Relaxed structures: Ba2ZnAsBi

In Ba2ZnAsBi, a fraction x of the As atoms was replaced by P. Every composition used one cell of 10 atoms with 2 of these sites, and the atoms and the lattice relaxed.

Ba2ZnAsBi (Ima2), relaxed in PBEsol (SIESTA):
{"group": "Ima2", "cell": {"a": 6.794, "b": 7.05, "c": 13.815}, "sites": [["As", "4b", 0.25, 0.1984, 0.36], ["Ba", "4b", 0.25, 0.2108, 0.6091], ["Ba", "4b", 0.25, 0.6884, 0.383], ["Bi", "4b", 0.25, 0.7144, 0.6365], ["Zn", "4a", 0, 0, 0.2614]]}

Ba4Zn2AsPBi2 (Cm), relaxed in PBEsol (SIESTA):
{"group": "Cm", "cell": {"a": 15.335, "b": 6.756, "c": 7.026, "beta": 116.46}, "sites": [["As", "2a", 0.3898, 0.5, 0.4462], ["Ba", "2a", 0.141, 0.5, 0.1793], ["Ba", "2a", 0.1437, 0, 0.6044], ["Ba", "2a", 0.367, 0.5, 0.93], ["Ba", "2a", 0.3681, 0, 0.2979], ["Bi", "2a", 0.1129, 0, 0.0751], ["Bi", "2a", 0.1138, 0.5, 0.6466], ["P", "2a", 0.3926, 0, 0.8415], ["Zn", "4b", 0.4855, 0.2409, 0.7395]]}

Ba2ZnPBi (Ima2), relaxed in PBEsol (SIESTA):
{"group": "Ima2", "cell": {"a": 6.722, "b": 6.992, "c": 13.648}, "sites": [["Ba", "4b", 0.25, 0.2116, 0.6063], ["Ba", "4b", 0.25, 0.6798, 0.3822], ["Bi", "4b", 0.25, 0.715, 0.6369], ["P", "4b", 0.25, 0.1934, 0.3576], ["Zn", "4a", 0, 0, 0.267]]}
